Relaxed structures: TaMoN

In TaMoN, every Ta atom was replaced by Ti or W. Each began in the structure of TaMoN, and the atoms and the lattice relaxed within its symmetry.

WMoN (R3m), relaxed in PBE (VASP):
{"group": "R3m", "cell": {"a": 2.899, "c": 15.071}, "sites": [["Mo", "3a", 0, 0, 0.2424], ["N", "3a", 0, 0, 0], ["W", "3a", 0, 0, 0.7575]]}

WMoN (R3m), held on the lattice of TaMoN, relaxed in PBE (VASP):
{"group": "R3m", "cell": {"a": 2.964, "c": 15.184}, "sites": [["Mo", "3a", 0, 0, 0.2427], ["N", "3a", 0, 0, 0.0002], ["W", "3a", 0, 0, 0.7571]]}
